Relaxed structures: Ni4Cu3In3

In Ni4Cu3In3, every Cu atom was replaced by Pd, Ag or Au. Each began in the structure of Ni4Cu3In3, and the atoms and the lattice relaxed within its symmetry.

Ni4Cu3In3 (P2/m), relaxed in PBEsol (our DFT code):
{"group": "P2/m", "cell": {"a": 5.038, "b": 3.988, "c": 7.405, "beta": 96.13}, "sites": [["Cu", "1f", 0, 0.5, 0.5], ["Cu", "2n", 0.3425, 0.5, 0.1499], ["In", "1a", 0, 0, 0], ["In", "2m", 0.3828, 0, 0.676], ["Ni", "2m", 0.1221, 0, 0.3424], ["Ni", "2n", 0.1443, 0.5, 0.8201]]}

Ni4Cu3In3 (P2/m), relaxed in HISS (our DFT code):
{"group": "P2/m", "cell": {"a": 5.082, "b": 4.113, "c": 7.271, "beta": 98.08}, "sites": [["Cu", "1f", 0, 0.5, 0.5], ["Cu", "2n", 0.3037, 0.5, 0.1908], ["In", "1a", 0, 0, 0], ["In", "2m", 0.3815, 0, 0.6832], ["Ni", "2m", 0.1212, 0, 0.3459], ["Ni", "2n", 0.1836, 0.5, 0.8361]]}

Ni4Cu3In3 (P2/m), relaxed in BLYP (SIESTA):
{"group": "P2/m", "cell": {"a": 5.177, "b": 4.12, "c": 7.657, "beta": 96.28}, "sites": [["Cu", "1f", 0, 0.5, 0.5], ["Cu", "2n", 0.3536, 0.5, 0.1391], ["In", "1a", 0, 0, 0], ["In", "2m", 0.3896, 0, 0.6782], ["Ni", "2m", 0.1169, 0, 0.3451], ["Ni", "2n", 0.134, 0.5, 0.8175]]}

Ni4Pd3In3 (P2/m), relaxed in PBEsol (our DFT code):
{"group": "P2/m", "cell": {"a": 5.192, "b": 3.775, "c": 8.05, "beta": 99.16}, "sites": [["In", "1a", 0, 0, 0], ["In", "2m", 0.3551, 0, 0.6527], ["Ni", "2m", 0.1496, 0, 0.3199], ["Ni", "2n", 0.1356, 0.5, 0.8157], ["Pd", "1f", 0, 0.5, 0.5], ["Pd", "2n", 0.3607, 0.5, 0.1409]]}

Ni4Pd3In3 (P2/m), relaxed in HISS (our DFT code):
{"group": "P2/m", "cell": {"a": 5.259, "b": 3.697, "c": 8.196, "beta": 99.74}, "sites": [["In", "1a", 0, 0, 0], ["In", "2m", 0.3467, 0, 0.6509], ["Ni", "2m", 0.1629, 0, 0.3205], ["Ni", "2n", 0.1323, 0.5, 0.8166], ["Pd", "1f", 0, 0.5, 0.5], ["Pd", "2n", 0.3657, 0.5, 0.1405]]}

Ni4Ag3In3 (P2/m), relaxed in r2SCAN (our DFT code):
{"group": "P2/m", "cell": {"a": 5.23, "b": 4.193, "c": 7.629, "beta": 93.03}, "sites": [["Ag", "1f", 0, 0.5, 0.5], ["Ag", "2n", 0.3635, 0.5, 0.1609], ["In", "1a", 0, 0, 0], ["In", "2m", 0.351, 0, 0.6653], ["Ni", "2m", 0.1437, 0, 0.3286], ["Ni", "2n", 0.1286, 0.5, 0.8291]]}

Ni4Ag3In3 (P2/m), relaxed in PBEsol (our DFT code):
{"group": "P2/m", "cell": {"a": 5.201, "b": 4.145, "c": 7.612, "beta": 93.51}, "sites": [["Ag", "1f", 0, 0.5, 0.5], ["Ag", "2n", 0.3618, 0.5, 0.1589], ["In", "1a", 0, 0, 0], ["In", "2m", 0.3532, 0, 0.6651], ["Ni", "2m", 0.1426, 0, 0.3285], ["Ni", "2n", 0.1307, 0.5, 0.8278]]}

Ni4Ag3In3 (P2/m), relaxed in HISS (our DFT code):
{"group": "P2/m", "cell": {"a": 5.231, "b": 4.233, "c": 7.567, "beta": 92.54}, "sites": [["Ag", "1f", 0, 0.5, 0.5], ["Ag", "2n", 0.3626, 0.5, 0.1663], ["In", "1a", 0, 0, 0], ["In", "2m", 0.3391, 0, 0.6647], ["Ni", "2m", 0.1537, 0, 0.3289], ["Ni", "2n", 0.1318, 0.5, 0.8339]]}

Ni4Au3In3 (P2/m), relaxed in PBEsol (our DFT code):
{"group": "P2/m", "cell": {"a": 5.207, "b": 4.088, "c": 7.713, "beta": 95.12}, "sites": [["Au", "1f", 0, 0.5, 0.5], ["Au", "2n", 0.3534, 0.5, 0.1539], ["In", "1a", 0, 0, 0], ["In", "2m", 0.3581, 0, 0.6646], ["Ni", "2m", 0.1411, 0, 0.3284], ["Ni", "2n", 0.1424, 0.5, 0.825]]}

Ni4Au3In3 (P2/m), relaxed in MS1 (VASP):
{"group": "P2/m", "cell": {"a": 5.204, "b": 4.07, "c": 7.762, "beta": 95.79}, "sites": [["Au", "1f", 0, 0.5, 0.5], ["Au", "2n", 0.3517, 0.5, 0.1514], ["In", "1a", 0, 0, 0], ["In", "2m", 0.3592, 0, 0.6649], ["Ni", "2m", 0.142, 0, 0.3293], ["Ni", "2n", 0.1432, 0.5, 0.8225]]}

Ni4Au3In3 (P2/m), relaxed in HISS (our DFT code):
{"group": "P2/m", "cell": {"a": 5.234, "b": 4.121, "c": 7.687, "beta": 95.09}, "sites": [["Au", "1f", 0, 0.5, 0.5], ["Au", "2n", 0.3537, 0.5, 0.1605], ["In", "1a", 0, 0, 0], ["In", "2m", 0.3462, 0, 0.6655], ["Ni", "2m", 0.1523, 0, 0.3297], ["Ni", "2n", 0.1434, 0.5, 0.8295]]}

Ni4Au3In3 (P2/m), relaxed in BLYP (SIESTA):
{"group": "P2/m", "cell": {"a": 5.37, "b": 4.277, "c": 7.884, "beta": 94.76}, "sites": [["Au", "1f", 0, 0.5, 0.5], ["Au", "2n", 0.3535, 0.5, 0.1563], ["In", "1a", 0, 0, 0], ["In", "2m", 0.3676, 0, 0.6688], ["Ni", "2m", 0.1294, 0, 0.3329], ["Ni", "2n", 0.1395, 0.5, 0.8268]]}

Ni4Pd3In3 (P2/m), held on the lattice of Ni4Cu3In3, relaxed in r2SCAN (our DFT code):
{"group": "P2/m", "cell": {"a": 5.059, "b": 4.014, "c": 7.428, "beta": 96.14}, "sites": [["In", "1a", 0, 0, 0], ["In", "2m", 0.3581, 0, 0.6663], ["Ni", "2m", 0.1451, 0, 0.3303], ["Ni", "2n", 0.1424, 0.5, 0.8266], ["Pd", "1f", 0, 0.5, 0.5], ["Pd", "2n", 0.3553, 0.5, 0.1568]]}

Ni4Pd3In3 (P2/m), held on the lattice of Ni4Cu3In3, relaxed in PBEsol (our DFT code):
{"group": "P2/m", "cell": {"a": 5.038, "b": 3.988, "c": 7.405, "beta": 96.12}, "sites": [["In", "1a", 0, 0, 0], ["In", "2m", 0.3587, 0, 0.6659], ["Ni", "2m", 0.1447, 0, 0.33], ["Ni", "2n", 0.1422, 0.5, 0.8262], ["Pd", "1f", 0, 0.5, 0.5], ["Pd", "2n", 0.3555, 0.5, 0.156]]}

Ni4Pd3In3 (P2/m), held on the lattice of Ni4Cu3In3, relaxed in HISS (our DFT code) (doubtful: a control may not isolate what it is meant to, or may not be quite as described):
{"group": "P2/m", "cell": {"a": 5.079, "b": 4.033, "c": 7.426, "beta": 96.7}, "sites": [["In", "1a", 0, 0, 0], ["In", "2m", 0.3491, 0, 0.6676], ["Ni", "2m", 0.1543, 0, 0.3312], ["Ni", "2n", 0.1396, 0.5, 0.8298], ["Pd", "1f", 0, 0.5, 0.5], ["Pd", "2n", 0.3584, 0.5, 0.1609]]}
